Ag3CuIn8 (C222)

The starting structure is that of AgIn2 (I4/mcm), with 1/4 of the Ag replaced by Cu in one ordered arrangement.

How was it computed?
VASP relaxed the cell in r2SCAN, with PBE PAW potentials (Cu, Ag, In_d), a 500 eV cutoff, Gaussian smearing of 0.1 eV. A copy was also relaxed with PBE (VASP) and the machine-learned potential PET-OMat-S.

Computing times, on virtual CPUs of a shared server
Method | k-points | One run
r2SCAN (VASP) | 7×7×4 | not given
r2SCAN (GPAW) | 7×7×4 | 7.3 min on 8 CPUs
PBE (VASP) | 7×7×4 | not given
LAK (VASP) | 7×7×4 | not given
PET-OMat-S | n/a | under 1 s on 1 CPU
One run is the wall time to compute the 12-atom cell from scratch, at fixed geometry with those k-points, plus any analysis of its bands, orbitals and charges, which differs between methods.

The density of states is a broadened average over interpolated bands, and can be 20% or more from the value at the Fermi level itself. The k-mesh alone can make changes of about 3% in the density of states, so its trend here is hardly resolved.

What does the calculation predict?
Method | Formation energy (eV/atom) | Volume per atom (Å³) | Bulk modulus (GPa) | Density of states within 0.4 eV of E_F (states/eV per atom)
r2SCAN | −0.028 | 21.70 | n/a | 0.35
PBE | −0.018 | 22.65 | n/a | 0.40
PET-OMat-S | −0.015 | 22.63 | 50 | n/a

It has no band gap in r2SCAN.

What is known of its stability?
At 0 K, PET-OMat-S finds no imaginary vibration in a supercell of 48 atoms.

Where are the atoms?
The crystal is orthorhombic (C222). Its primitive cell in POSCAR format:
Ag3CuIn8
1.0
2.792 0 4.7649
2.792 0 -4.7649
0 9.7856 0
Cu Ag In
1 3 8
Direct
0.5 0.5 0
0 0 0
0.5 0.5 0.5
0 0 0.5
0.1681 0.3512 0.756
0.5 0 0.5999
0.5 0 0.9105
0.8319 0.6488 0.756
0.6488 0.8319 0.244
0 0.5 0.0895
0 0.5 0.4001
0.3512 0.1681 0.244